Relaxed structures: Cu2ZnGeS4

In Cu2ZnGeS4, every S atom was replaced by Se or Te. Each began in the structure of Cu2ZnGeS4, and the atoms and the lattice relaxed within its symmetry.

Cu2ZnGeSe4 (I-42m), held on the lattice of Cu2ZnGeS4, relaxed in PBEsol (VASP):
{"group": "I-42m", "cell": {"a": 5.257, "c": 10.537}, "sites": [["Cu", "4d", 0, 0.5, 0.25], ["Ge", "2b", 0, 0, 0.5], ["Se", "8i", 0.2486, 0.2486, 0.3693], ["Zn", "2a", 0, 0, 0]]}
